Mn9B2Ge4 (I-42m)

The starting structure is that of Ni9B2Si4 (I-42m), with Ni replaced by Mn, and Si replaced by Ge.

VASP relaxed the atoms and the lattice in PBE, with PBE PAW potentials (B, Mn_pv, Ge_d), a 520 eV cutoff, Gaussian smearing of 0.1 eV and 7×7×7 k-points along the computed cell's own vectors. The spins are collinear and spin–orbit coupling is left out, so no moment has an orbital part. An atom's moment is the part within a sphere round it, so the atoms' moments needn't add up to the cell's. In a test, such moments on V to Ni lay typically 0.2 to 0.4 μB from measured ordered moments. In a test, a search of spin orders like the one below ended with antiparallel spins for three in four known antiferromagnets, and with parallel ones for seven in eight ferromagnets.

Computing times, on virtual CPUs of a shared server
Method | k-points | Work | Runs | Total CPU time
PBE (VASP) | 7×7×7 | 1 cell of 15 atoms, relaxed | 7 | 4.3 h
A total includes any relaxation, mostly from another method's geometry, and further runs for band edges, spin states, other properties or references, whose cells and meshes can differ.

The PBE formation energy is against the pure elements, each relaxed by the same method, and has no fitted corrections. In a test on known compounds, such values lay typically 0.05 eV per atom from measured enthalpies, and over 0.18 in one case of ten. It doesn't show whether the crystal is stable against other compounds.

The crystal is tetragonal, I-42m (No. 121), with a = 9.040 Å, c = 4.327 Å. These and the sites are of the conventional cell, and the computed one has 15 atoms.

Element | Site | Position | Spin moment in PBE (μB)
B | 4c | 0, 1/2, 0 | −0.12
Mn | 16j | 0.1970, 0.4256, 0.2423 | 1.80
Mn | 2b | 0, 0, 1/2 | −2.47
Ge | 8i | 0.1557, 0.1557, 0.2063 | −0.06

Property | Method and value
Net spin moment of the 15-atom cell | PBE gives 11.49 μB
Formation energy | PBE gives −0.181 eV/atom
Volume | PBE gives 11.79 Å³ per atom

In PBE the state given has antiparallel spins that don't cancel, and no gap or one of under 0.1 eV. Its spins started with sizes of 4 μB on Mn. The crystal was first relaxed from a start with parallel spins, and two other patterns of signs were then tried at that geometry. The lower lay 6 meV per atom of Mn below the first state, so it was relaxed in its turn and is the one given. The first had parallel spins, with a net moment of 16.41 μB for this cell. So small a difference leaves the true order open. The relaxation kept the symmetry of the atoms and their starting spins. Any distortions of under 0.02 Å were then averaged out.